KFeW2O8 (P-3m1)

The starting structure is that of KAlMo2O8 (P-3m1), with Al replaced by Fe, and Mo replaced by W.

VASP relaxed the atoms and the lattice in PBE+U, with PBE PAW potentials (O, K_sv, Fe_pv, W_sv), a 520 eV cutoff, Gaussian smearing of 0.05 eV, U = 5.3 eV on Fe d, U = 6.2 eV on W d and 4×4×4 k-points along the computed cell's own vectors. r2SCAN was run once at that geometry, with no U, from the same starting spins. The spins are collinear and spin–orbit coupling is left out, so no moment has an orbital part. An atom's moment is the part within a sphere round it, so the atoms' moments needn't add up to the cell's. In a test, such moments on V to Ni lay typically 0.2 to 0.4 μB from measured ordered moments. In a test, a search of spin orders like the one below ended with antiparallel spins for three in four known antiferromagnets, and with parallel ones for seven in eight ferromagnets.

Computing times, on virtual CPUs of a shared Intel Xeon server
Method | k-points | Work | Runs | Total CPU time
PBE+U (VASP) | 4×4×4 | 1 cell of 24 atoms, relaxed | 10 | 4.1 h
r2SCAN (VASP) | 4×4×4 | 1 cell of 24 atoms, fixed geometry | 1 | 1.8 h
A total includes any relaxation, mostly from another method's geometry, and further runs for band edges, spin states, other properties or references, whose cells and meshes can differ.

The PBE+U formation energy is against the pure elements, each relaxed by the same method but with no U on Fe or W. It includes the fitted corrections of Wang et al. (2021) that the Materials Project uses: −0.687 eV for each O, −2.256 eV for each Fe and −4.438 eV for each W. In a test on known compounds, such values lay typically 0.05 eV per atom from measured enthalpies, and over 0.18 in one case of ten. It doesn't show whether the crystal is stable against other compounds.

The crystal is trigonal (P-3m1). Its 24-atom cell in extended XYZ format, in Å:
24
Lattice="-5.8116 0 0 -2.9058 -5.033 -7.3018 2.9058 -5.033 7.3018" pbc="T T T"
O -1.506 -5.841 6.103
O -2.906 -3.417 -1.199
O 1.506 -5.841 6.103
O -2.906 -6.649 1.199
O -5.812 -3.355 -3.768
O 0 -6.711 3.768
O -7.318 -4.225 -6.103
O -4.305 -4.225 -6.103
O -1.506 -5.841 -1.199
O -5.812 -8.45 -1.199
O -4.305 -5.841 -1.199
O 0 -1.616 1.199
O 0 -3.355 3.533
O -5.812 -6.711 -3.533
O -1.506 -4.225 1.199
O -4.305 -4.225 1.199
K -2.906 -5.033 -3.651
K -2.906 -5.033 3.651
Fe 0 0 0
Fe -2.906 -5.033 0
W -2.906 -8.388 1.758
W -2.906 -1.678 -1.758
W 0 -3.355 1.758
W -5.812 -6.711 -1.758

Spin moments in μB, in the same order of atoms:
PBE+U: 0.06 −0.05 0.06 −0.05 0.00 0.00 0.06 0.06 −0.06 0.05 −0.06 0.05 0.00 0.00 −0.06 −0.06 0.00 0.00 4.37 −4.37 0.02 0.02 −0.02 −0.02
r2SCAN: 0.08 −0.07 0.08 −0.07 0.01 0.01 0.08 0.08 −0.08 0.07 −0.08 0.07 −0.01 −0.01 −0.08 −0.08 0.00 0.00 4.20 −4.20 0.02 0.02 −0.02 −0.02

Net spin moment of the 24-atom cell: PBE+U gives 0.00 μB, r2SCAN gives 0.00 μB
Formation energy: PBE+U gives −2.081 eV/atom
Volume: PBE+U gives 17.80 Å³ per atom

In PBE+U the state given has antiparallel spins that cancel, and a gap at the computed k-points. Its spins started with sizes of 5 μB on Fe. The cell was doubled to hold this order. The crystal was first relaxed from a start with parallel spins, and two other patterns of signs were then tried at that geometry. The lower lay 2 meV per atom of Fe below the first state, so it was relaxed in its turn and is the one given. The first had parallel spins, with a net moment of 10.00 μB for this cell. So small a difference leaves the true order open. The relaxation kept the symmetry of the atoms and their starting spins. Any distortions of under 0.02 Å were then averaged out.